Relaxed structures: Pb2ZrTiO6

A uniaxial stress strained Pb2ZrTiO6 along [100]. Positive strain is tensile. Indices refer to the conventional cell of the ordered crystal (P4mm). On the tetragonal axes of the simpler crystal in which Ti and Zr aren't told apart, [100] is of the type <110>. The atoms and the rest of the lattice relaxed, so that the only stress is the imposed one.

Pb2ZrTiO6 (P4mm), -0.8% uniaxial strain along [100], relaxed in PBEsol (VASP):
{"group": "Pmm2", "cell": {"a": 5.589, "b": 5.639, "c": 4.287}, "sites": [["O", "1a", 0, 0, 0.1307], ["O", "1d", 0.5, 0.5, 0.09], ["O", "4i", 0.2417, 0.2415, 0.6337], ["Pb", "1b", 0, 0.5, 0.9951], ["Pb", "1c", 0.5, 0, 0.9949], ["Ti", "1a", 0, 0, 0.5408], ["Zr", "1d", 0.5, 0.5, 0.5527]]}

Pb2ZrTiO6 (P4mm), +0.8% uniaxial strain along [100], relaxed in PBEsol (VASP):
{"group": "Pmm2", "cell": {"a": 5.629, "b": 5.679, "c": 4.243}, "sites": [["O", "1a", 0, 0, 0.8711], ["O", "1d", 0.5, 0.5, 0.9104], ["O", "4i", 0.2417, 0.2415, 0.3678], ["Pb", "1b", 0, 0.5, 0.0044], ["Pb", "1c", 0.5, 0, 0.0047], ["Ti", "1a", 0, 0, 0.4566], ["Zr", "1d", 0.5, 0.5, 0.4424]]}

Pb2ZrTiO6 (P4mm), +1.6% uniaxial strain along [100], relaxed in PBEsol (VASP):
{"group": "Pmm2", "cell": {"a": 5.622, "b": 5.725, "c": 4.224}, "sites": [["O", "1a", 0, 0, 0.8718], ["O", "1d", 0.5, 0.5, 0.9104], ["O", "4i", 0.2419, 0.2414, 0.3685], ["Pb", "1b", 0, 0.5, 0.0043], ["Pb", "1c", 0.5, 0, 0.0049], ["Ti", "1a", 0, 0, 0.4555], ["Zr", "1d", 0.5, 0.5, 0.4403]]}

Pb2ZrTiO6 (P4mm), +1.6% uniaxial strain along [100], other dimensions held, relaxed in PBEsol (VASP):
{"group": "Pmm2", "cell": {"a": 5.634, "b": 5.725, "c": 4.264}, "sites": [["O", "1a", 0, 0, 0.8679], ["O", "1d", 0.5, 0.5, 0.9082], ["O", "4i", 0.2419, 0.2415, 0.3672], ["Pb", "1b", 0, 0.5, 0.0082], ["Pb", "1c", 0.5, 0, 0.0087], ["Ti", "1a", 0, 0, 0.4564], ["Zr", "1d", 0.5, 0.5, 0.4426]]}
